Relaxed structures: LaNiSb

In LaNiSb, every Ni atom was replaced by Cu or Ir. Each began in the structure of LaNiSb, and the atoms and the lattice relaxed within its symmetry.

LaNiSb (P63/mmc), relaxed in optB88-vdW (VASP):
{"group": "P6_3/mmc", "cell": {"a": 4.436, "c": 8.41}, "sites": [["La", "2a", 0, 0, 0], ["Ni", "2c", "1/3", "2/3", 0.25], ["Sb", "2d", "1/3", "2/3", 0.75]]}

LaCuSb (P63/mmc), relaxed in PBEsol (our DFT code):
{"group": "P6_3/mmc", "cell": {"a": 4.371, "c": 8.646}, "sites": [["Cu", "2c", "1/3", "2/3", 0.25], ["La", "2a", 0, 0, 0], ["Sb", "2d", "1/3", "2/3", 0.75]]}

LaCuSb (P63/mmc), relaxed in optB88-vdW (VASP):
{"group": "P6_3/mmc", "cell": {"a": 4.441, "c": 8.747}, "sites": [["Cu", "2c", "1/3", "2/3", 0.25], ["La", "2a", 0, 0, 0], ["Sb", "2d", "1/3", "2/3", 0.75]]}

LaCuSb (P63/mmc), relaxed in r2SCAN+rVV10 (our DFT code):
{"group": "P6_3/mmc", "cell": {"a": 4.384, "c": 8.82}, "sites": [["Cu", "2c", "1/3", "2/3", 0.25], ["La", "2a", 0, 0, 0], ["Sb", "2d", "1/3", "2/3", 0.75]]}

LaIrSb (P63/mmc), unstable to distortion according to a learned potential, relaxed in PBEsol (our DFT code):
{"group": "P6_3/mmc", "cell": {"a": 4.509, "c": 8.185}, "sites": [["Ir", "2c", "1/3", "2/3", 0.25], ["La", "2a", 0, 0, 0], ["Sb", "2d", "1/3", "2/3", 0.75]]}

LaIrSb (P63/mmc), unstable to distortion according to a learned potential, relaxed in optB88-vdW (VASP):
{"group": "P6_3/mmc", "cell": {"a": 4.567, "c": 8.333}, "sites": [["Ir", "2c", "1/3", "2/3", 0.25], ["La", "2a", 0, 0, 0], ["Sb", "2d", "1/3", "2/3", 0.75]]}

LaIrSb (P63/mmc), unstable to distortion according to a learned potential, relaxed in r2SCAN+rVV10 (our DFT code):
{"group": "P6_3/mmc", "cell": {"a": 4.503, "c": 8.447}, "sites": [["Ir", "2c", "1/3", "2/3", 0.25], ["La", "2a", 0, 0, 0], ["Sb", "2d", "1/3", "2/3", 0.75]]}

LaIrSb (P63/mmc), held on the lattice of LaNiSb, relaxed in r2SCAN (our DFT code):
{"group": "P6_3/mmc", "cell": {"a": 4.398, "c": 8.535}, "sites": [["Ir", "2c", "1/3", "2/3", 0.25], ["La", "2a", 0, 0, 0], ["Sb", "2d", "1/3", "2/3", 0.75]]}

LaIrSb (P63/mmc), held on the lattice of LaNiSb, relaxed in PBEsol (our DFT code):
{"group": "P6_3/mmc", "cell": {"a": 4.365, "c": 8.341}, "sites": [["Ir", "2c", "1/3", "2/3", 0.25], ["La", "2a", 0, 0, 0], ["Sb", "2d", "1/3", "2/3", 0.75]]}

LaIrSb (P63/mmc), held on the lattice of LaNiSb, relaxed in optB88-vdW (VASP):
{"group": "P6_3/mmc", "cell": {"a": 4.436, "c": 8.41}, "sites": [["Ir", "2c", "1/3", "2/3", 0.25], ["La", "2a", 0, 0, 0], ["Sb", "2d", "1/3", "2/3", 0.75]]}

LaIrSb (P63/mmc), held on the lattice of LaNiSb, relaxed in r2SCAN+rVV10 (our DFT code):
{"group": "P6_3/mmc", "cell": {"a": 4.384, "c": 8.475}, "sites": [["Ir", "2c", "1/3", "2/3", 0.25], ["La", "2a", 0, 0, 0], ["Sb", "2d", "1/3", "2/3", 0.75]]}
